Relaxed structures: AgNiSn2

Films of AgNiSn2 with (10-10) faces were cut to different thicknesses. Each has the bulk's composition, and bare surfaces. Indices refer to the conventional cell of the ordered crystal (P-3m1). The in-plane lattice was held at the bulk's, and all atoms relaxed.

The (10-10) surface of AgNiSn2 (P-3m1), 3.6 Å film, relaxed in PBE (VASP):
4
Lattice="4.1496 0 0 0 5.4859 0 0 0 15.3905" pbc="T T F"
Sn 0 1.148 6.702
Ni 2.075 0 7.695
Ag 2.075 2.743 7.695
Sn 0 4.338 8.688

The (10-10) surface of AgNiSn2 (P-3m1), 7.2 Å film, relaxed in PBE (VASP):
8
Lattice="4.1496 0 0 0 5.4859 0 0 0 18.9761" pbc="T T F"
Sn 0 1.106 6.706
Ag 2.075 2.826 7.669
Ni 2.075 0.116 7.804
Sn 0 4.334 8.801
Sn 2.075 1.152 10.175
Ni 0 5.37 11.172
Ag 0 2.659 11.307
Sn 2.075 4.379 12.27

The (10-10) surface of AgNiSn2 (P-3m1), 10.8 Å film, relaxed in PBE (VASP):
12
Lattice="4.1496 0 0 0 5.4859 0 0 0 22.5618" pbc="T T F"
Sn 0 1.037 6.591
Ag 2.075 2.791 7.642
Ni 2.075 0.05 7.741
Sn 0 4.331 8.849
Sn 2.075 1.113 10.073
Ni 0 0 11.281
Ag 0 2.743 11.281
Sn 2.075 4.372 12.489
Sn 0 1.155 13.713
Ni 2.075 5.436 14.821
Ag 2.075 2.695 14.92
Sn 0 4.449 15.971

The (10-10) surface of AgNiSn2 (P-3m1), 14.3 Å film, relaxed in PBE (VASP):
16
Lattice="4.1496 0 0 0 5.4859 0 0 0 26.1475" pbc="T T F"
Sn 0 1.073 6.6
Ni 2.075 0.084 7.737
Ag 2.075 2.807 7.658
Sn 0 4.35 8.816
Sn 2.075 1.107 10.089
Ag 0 2.758 11.267
Ni 0 5.452 11.261
Sn 2.075 4.373 12.522
Sn 0 1.113 13.626
Ni 2.075 0.034 14.887
Ag 2.075 2.728 14.88
Sn 0 4.379 16.059
Sn 2.075 1.136 17.331
Ni 0 5.401 18.41
Ag 0 2.679 18.489
Sn 2.075 4.413 19.547
